Relaxed structures: Sc3InN4

In Sc3InN4, a fraction x of the In atoms was replaced by Al. Every composition used one cell of 16 atoms with 2 of these sites, and the atoms and the lattice relaxed.

Sc6AlInN8 (Pmm2), relaxed in PBEsol (VASP):
{"group": "Pmm2", "cell": {"a": 3.14, "b": 4.474, "c": 12.583}, "sites": [["Al", "1d", 0.5, 0.5, 0.3718], ["In", "1d", 0.5, 0.5, 0.621], ["N", "1b", 0, 0.5, 0.004], ["N", "1b", 0, 0.5, 0.2576], ["N", "1b", 0, 0.5, 0.4807], ["N", "1b", 0, 0.5, 0.7554], ["N", "1c", 0.5, 0, 0.1275], ["N", "1c", 0.5, 0, 0.3741], ["N", "1c", 0.5, 0, 0.6225], ["N", "1c", 0.5, 0, 0.8756], ["Sc", "1a", 0, 0, 0.0031], ["Sc", "1a", 0, 0, 0.2538], ["Sc", "1a", 0, 0, 0.4945], ["Sc", "1a", 0, 0, 0.7509], ["Sc", "1d", 0.5, 0.5, 0.13], ["Sc", "1d", 0.5, 0.5, 0.8775]]}

Sc3AlN4 (Pmmm), relaxed in r2SCAN (VASP):
{"group": "Pmmm", "cell": {"a": 3.108, "b": 4.444, "c": 12.452}, "sites": [["Al", "2t", 0.5, 0.5, 0.3789], ["N", "1e", 0, 0.5, 0], ["N", "1g", 0, 0.5, 0.5], ["N", "2r", 0, 0.5, 0.264], ["N", "2s", 0.5, 0, 0.1277], ["N", "2s", 0.5, 0, 0.3776], ["Sc", "1a", 0, 0, 0], ["Sc", "1c", 0, 0, 0.5], ["Sc", "2q", 0, 0, 0.2566], ["Sc", "2t", 0.5, 0.5, 0.1301]]}

Sc3AlN4 (Pmmm), relaxed in PBEsol (VASP):
{"group": "Pmmm", "cell": {"a": 3.092, "b": 4.417, "c": 12.374}, "sites": [["Al", "2t", 0.5, 0.5, 0.3786], ["N", "1e", 0, 0.5, 0], ["N", "1g", 0, 0.5, 0.5], ["N", "2r", 0, 0.5, 0.2627], ["N", "2s", 0.5, 0, 0.1275], ["N", "2s", 0.5, 0, 0.3774], ["Sc", "1a", 0, 0, 0], ["Sc", "1c", 0, 0, 0.5], ["Sc", "2q", 0, 0, 0.2559], ["Sc", "2t", 0.5, 0.5, 0.1298]]}
